Computed properties of Ba3SnN (P63/mmc)

The starting structure is a calculated one, made by putting other elements into a structure from the Materials Project or the Crystallography Open Database and relaxing it with the learned potential PET-OMat.

The geometry is from r2SCAN (our DFT code, 500 eV cutoff) under symmetry constraints. Single-point runs followed with the hybrid HSE06 (our DFT code). Values from PBEsol (our DFT code) and the machine-learned potential PET-OMAD-S follow a separate relaxation.

Computing times, on virtual CPUs of a shared AMD EPYC server
Method | k-points | One run
r2SCAN (our DFT code) | 5×5×5 | 34 s on 1 CPU
r2SCAN (VASP) | 5×5×5 | not given
PBEsol (our DFT code) | 5×5×5 | 29 s on 1 CPU
r2SCAN+SOC (our DFT code) | 5×5×5 | 62 s on 2 CPUs
r2SCAN-L (VASP) | 5×5×5 | not given
HSE06 (our DFT code) | 5×5×5 | 48 s on 6 CPUs
PET-OMAD-S | n/a | under 1 s on 1 CPU
One run is the wall time to compute the 10-atom cell from scratch, at fixed geometry with those k-points, plus any analysis of its bands, orbitals and charges, which differs between methods.

HSE06 tends to make a metal's bands too wide and its moments too large, so a GGA is often nearer to measurement. The density of states is a broadened average over interpolated bands, and can be 20% or more from the value at the Fermi level itself.

Property | r2SCAN | HSE06 | PBEsol | PET-OMAD-S
Formation energy (eV/atom) | −0.733 | n/a | −0.659 | −0.592
Volume per atom (Å³) | 34.50 | n/a | 32.67 | 33.41
Bulk modulus (GPa) | n/a | n/a | 25 | 21
Density of states at E_F (states/eV per atom) | 0.94 | 0.82 | 0.92 | n/a
Shear modulus (GPa) | n/a | n/a | 9 | 6
Debye temperature from elasticity (K) | n/a | n/a | 137 | 113
Highest phonon at Γ (cm⁻¹) | n/a | n/a | 423 | 414

It has no band gap in r2SCAN, and the states at the Fermi level are mainly Sn p. It has none in HSE06 either.

At 0 K, PBEsol finds no imaginary vibration at the zone centre, though PET-OMAD-S finds a vibration that is very soft or unstable.

data_Ba3SnN
_symmetry_space_group_name_H-M 'P63/mmc'
_symmetry_Int_Tables_number 194
_cell_length_a 7.703
_cell_length_b 7.703
_cell_length_c 6.713
_cell_angle_alpha 90
_cell_angle_beta 90
_cell_angle_gamma 120
loop_
_atom_site_label
_atom_site_fract_x
_atom_site_fract_y
_atom_site_fract_z
N1 0 0 0
Sn1 0.6667 0.3333 0.25
Ba1 0.1573 0.3147 0.25